MgYCu2 (P63/mmc)

MgYCu2 was modelled from MgLaCu2 (P63/mmc) by replacing La by Y.

Method
The geometry is from r2SCAN (our DFT code, 500 eV cutoff) under symmetry constraints. Values from PBEsol (our DFT code) and the machine-learned potential PET-OMat-S follow a separate relaxation.

Computing times, on virtual CPUs of a shared AMD EPYC server
Method | k-points | One run
r2SCAN (our DFT code) | 9×9×4 | 48 s on 1 CPU
PBEsol (our DFT code) | 9×9×4 | 23 s on 1 CPU
MS-B86bl (VASP) | 9×9×4 | not given
HSE06 (our DFT code) | 7×7×3 | 52 s on 4 CPUs
HISS (our DFT code) | 7×7×3 | 61 s on 4 CPUs
PET-OMat-S | n/a | under 1 s on 1 CPU
One run is the wall time to compute the 8-atom cell from scratch, at fixed geometry with those k-points, plus any analysis of its bands, orbitals and charges, which differs between methods.

The resistivity is only the part that phonons cause in a perfect, ordered crystal, by the Boltzmann equation with harmonic phonons and no thermal expansion. In tests, half of 74 compounds measured 1.1 to 2 times r2SCAN's value, or 1.2 to 2.1 times PBEsol's, in part from their defects. A quarter measured more, carbides often several times as much, and a few about a third less than was computed. The mean over directions is the inverse of the mean conductivity, and is near a polycrystal's value. The density of states is a broadened average over interpolated bands, and can be 20% or more from the value at the Fermi level itself.

Properties
Property | r2SCAN | PBEsol | PET-OMat-S
Formation energy (eV/atom) | −0.205 | −0.200 | −0.224
Volume per atom (Å³) | 18.51 | 18.06 | 18.67
Resistivity from phonons at 300 K (mean over directions), in μΩ cm | 25.7 | 24.5 | n/a
Bulk modulus (GPa) | n/a | 78 | 67
Density of states at E_F (states/eV per atom) | 0.72 | 0.76 | n/a

It has no band gap in r2SCAN. It has none in HSE06 or HISS either.

Stability
At 0 K, r2SCAN finds no imaginary vibration in a supercell of 144 atoms.

Structure
data_MgYCu2
_symmetry_space_group_name_H-M 'P63/mmc'
_symmetry_Int_Tables_number 194
_cell_length_a 4.52
_cell_length_b 4.52
_cell_length_c 8.37
_cell_angle_alpha 90
_cell_angle_beta 90
_cell_angle_gamma 120
loop_
_atom_site_label
_atom_site_fract_x
_atom_site_fract_y
_atom_site_fract_z
Mg1 0 0 0
Cu1 0.6667 0.3333 0.089
Y1 0.3333 0.6667 0.25